Relaxed structures: WFe2Ni

In WFe2Ni at 2.5 GPa, every W atom was replaced by Cr, Nb, Mo or Re. Each began in the structure of WFe2Ni, and the atoms and the lattice relaxed at 2.5 GPa within its symmetry.

WFe2Ni (P4/mmm), at 2.5 GPa, spin-polarized, relaxed in SOGGA (VASP):
{"group": "P4/mmm", "cell": {"a": 3.591, "c": 3.496}, "sites": [["Fe", "2e", 0, 0.5, 0.5], ["Ni", "1c", 0.5, 0.5, 0], ["W", "1a", 0, 0, 0]]}

CrFe2Ni (P4/mmm), at 2.5 GPa, spin-polarized, relaxed in r2SCAN (our DFT code) (doubtful):
{"group": "P4/mmm", "cell": {"a": 3.543, "c": 3.657}, "sites": [["Cr", "1a", 0, 0, 0], ["Fe", "2e", 0, 0.5, 0.5], ["Ni", "1c", 0.5, 0.5, 0]]}

CrFe2Ni (P4/mmm), at 2.5 GPa, spin-polarized, relaxed in PBEsol (our DFT code) (doubtful):
{"group": "P4/mmm", "cell": {"a": 3.49, "c": 3.486}, "sites": [["Cr", "1a", 0, 0, 0], ["Fe", "2e", 0, 0.5, 0.5], ["Ni", "1c", 0.5, 0.5, 0]]}

NbFe2Ni (P4/mmm), at 2.5 GPa, spin-polarized, relaxed in r2SCAN (our DFT code):
{"group": "P4/mmm", "cell": {"a": 3.654, "c": 3.711}, "sites": [["Fe", "2e", 0, 0.5, 0.5], ["Nb", "1a", 0, 0, 0], ["Ni", "1c", 0.5, 0.5, 0]]}

NbFe2Ni (P4/mmm), at 2.5 GPa, spin-polarized, relaxed in PBEsol (our DFT code):
{"group": "P4/mmm", "cell": {"a": 3.627, "c": 3.61}, "sites": [["Fe", "2e", 0, 0.5, 0.5], ["Nb", "1a", 0, 0, 0], ["Ni", "1c", 0.5, 0.5, 0]]}

MoFe2Ni (P4/mmm), at 2.5 GPa, spin-polarized, relaxed in r2SCAN (our DFT code) (doubtful):
{"group": "P4/mmm", "cell": {"a": 3.585, "c": 3.675}, "sites": [["Fe", "2e", 0, 0.5, 0.5], ["Mo", "1a", 0, 0, 0], ["Ni", "1c", 0.5, 0.5, 0]]}

MoFe2Ni (P4/mmm), at 2.5 GPa, spin-polarized, relaxed in PBEsol (our DFT code):
{"group": "P4/mmm", "cell": {"a": 3.59, "c": 3.499}, "sites": [["Fe", "2e", 0, 0.5, 0.5], ["Mo", "1a", 0, 0, 0], ["Ni", "1c", 0.5, 0.5, 0]]}

ReFe2Ni (P4/mmm), at 2.5 GPa, spin-polarized, relaxed in r2SCAN (our DFT code):
{"group": "P4/mmm", "cell": {"a": 3.555, "c": 3.722}, "sites": [["Fe", "2e", 0, 0.5, 0.5], ["Ni", "1c", 0.5, 0.5, 0], ["Re", "1a", 0, 0, 0]]}

ReFe2Ni (P4/mmm), at 2.5 GPa, spin-polarized, relaxed in PBEsol (our DFT code) (doubtful: it relaxed to a cell whose proportions differ from the given one's by over 8%):
{"group": "P4/mmm", "cell": {"a": 3.584, "c": 3.448}, "sites": [["Fe", "2e", 0, 0.5, 0.5], ["Ni", "1c", 0.5, 0.5, 0], ["Re", "1a", 0, 0, 0]]}

ReFe2Ni (P4/mmm), at 2.5 GPa, spin-polarized, relaxed in SOGGA (VASP) (doubtful: it relaxed to a cell whose proportions differ from the given one's by over 8%):
{"group": "P4/mmm", "cell": {"a": 3.576, "c": 3.436}, "sites": [["Fe", "2e", 0, 0.5, 0.5], ["Ni", "1c", 0.5, 0.5, 0], ["Re", "1a", 0, 0, 0]]}
